Relaxed structures: Ba2Al

One point defect at a time was put into Ba2Al: Al vacancy; Ba interstitial. The perfect cell has 27 atoms. Its lattice was held, and the atoms relaxed.

A neutral Al vacancy in Ba2Al (I4/mmm), 27-atom cell, relaxed in r2SCAN:
{"group": "I4/mmm", "cell": {"a": 12.759, "c": 15.148}, "sites": [["Al", "8h", 0.1705, 0.1705, 0.5], ["Al", "8i", 0, 0.3285, 0], ["Ba", "4e", 0, 0, 0.3784], ["Ba", "16m", 0.1674, 0.1674, 0.1264], ["Ba", "16n", 0, 0.3331, 0.3747]]}

A neutral Al vacancy in Ba2Al (I4/mmm), 27-atom cell, relaxed in PBEsol:
{"group": "I4/mmm", "cell": {"a": 12.485, "c": 14.215}, "sites": [["Al", "8h", 0.1706, 0.1706, 0.5], ["Al", "8i", 0, 0.3313, 0], ["Ba", "4e", 0, 0, 0.3753], ["Ba", "16m", 0.1668, 0.1668, 0.1299], ["Ba", "16n", 0, 0.3322, 0.3703]]}

A neutral Al vacancy in Ba2Al (I4/mmm), 27-atom cell, relaxed in r2SCAN+SOC:
{"group": "I4/mmm", "cell": {"a": 12.755, "c": 15.153}, "sites": [["Al", "8h", 0.1703, 0.1703, 0.5], ["Al", "8i", 0, 0.3285, 0], ["Ba", "4e", 0, 0, 0.3782], ["Ba", "16m", 0.1675, 0.1675, 0.1263], ["Ba", "16n", 0, 0.3331, 0.3747]]}

A neutral Ba interstitial in Ba2Al (I4/mmm), 27-atom cell, relaxed in r2SCAN:
28
Lattice="-6.3794 -6.3794 7.5741 6.3794 -6.3794 -7.5741 6.3794 6.3794 7.5741" pbc="T T T"
Ba 2.306 -2.303 -2.122
Ba 6.649 -2.445 -1.88
Ba 6.193 -6.379 -1.603
Al 0.575 -7.835 0.161
Al 3.44 -7.807 0.151
Al 3.44 -4.952 0.151
Al 0.575 -4.924 0.161
Al 8.401 -4.132 0.564
Ba 7.921 0 1.001
Ba 1.977 -10.753 1.522
Ba 1.977 -2.006 1.522
Ba 5.543 -2.622 1.786
Ba 6.152 -6.379 2.272
Ba 2.119 -6.379 2.962
Ba 8.325 0 4.968
Ba -4.074 -4.077 5.452
Ba 4.647 -3.413 5.632
Ba 4.647 3.413 5.632
Ba 0.27 -3.934 5.694
Ba 3.936 0 6.132
Al 3.559 -6.379 6.189
Al 6.146 -6.379 6.795
Al -1.8 -6.379 7.157
Al 2.022 -2.248 8.138
Ba 4.662 -4.079 9.244
Ba 4.662 4.079 9.244
Ba -0.837 -3.758 9.36
Ba 4.384 0 9.756

A neutral Ba interstitial in Ba2Al (I4/mmm), 27-atom cell, relaxed in PBEsol:
28
Lattice="-6.2425 -6.2425 7.1077 6.2425 -6.2425 -7.1077 6.2425 6.2425 7.1077" pbc="T T T"
Ba 2.208 -10.172 -2.148
Ba 2.208 -2.313 -2.148
Ba 6.479 -2.466 -1.8
Ba 6.152 -6.243 -1.46
Al 0.543 -7.706 0.112
Al 3.424 -7.675 0.072
Al 0.543 -4.779 0.112
Al 3.424 -4.81 0.072
Al 8.244 -4.014 0.678
Ba 7.66 0 0.935
Ba 1.965 -1.922 1.401
Ba 5.412 -2.529 1.733
Ba -1.887 -6.243 2.208
Ba 5.97 -6.243 2.279
Ba 2.076 -6.243 2.798
Ba 8.123 0 4.551
Ba 0.237 -3.777 5.308
Ba 4.486 -3.325 5.261
Ba 4.486 3.325 5.261
Al 3.506 -6.243 5.846
Ba 3.827 0 5.797
Al 6.098 -6.243 6.313
Al -1.778 -6.243 6.568
Al 2.001 -2.229 7.786
Ba -4.278 -4.321 8.508
Ba 4.589 -4.074 8.758
Ba -0.831 -3.713 8.841
Ba 4.589 4.074 8.758

A neutral Ba interstitial in Ba2Al (I4/mmm), 27-atom cell, relaxed in r2SCAN+SOC:
28
Lattice="-6.3777 -6.3777 7.5764 6.3777 -6.3777 -7.5764 6.3777 6.3777 7.5764" pbc="T T T"
Ba 2.307 -2.301 -2.121
Ba 6.648 -2.441 -1.881
Ba 6.191 -6.378 -1.606
Al 3.439 -7.803 0.149
Al 3.439 -4.952 0.149
Al 0.575 -7.833 0.16
Al 0.575 -4.922 0.16
Al 8.4 -4.131 0.56
Ba 7.917 0 1.003
Ba 1.976 -10.75 1.526
Ba 1.976 -2.006 1.526
Ba 5.541 -2.623 1.787
Ba 6.153 -6.378 2.273
Ba 2.12 -6.378 2.961
Ba 8.321 0 4.968
Ba -4.071 -4.077 5.455
Ba 4.648 -3.413 5.635
Ba 4.648 3.413 5.635
Ba 0.271 -3.936 5.695
Ba 3.936 0 6.13
Al 3.554 -6.378 6.19
Al 6.144 -6.378 6.799
Al -1.8 -6.378 7.165
Al 2.022 -2.247 8.136
Ba 4.659 -4.078 9.248
Ba 4.659 4.078 9.248
Ba -0.837 -3.754 9.364
Ba 4.383 0 9.757
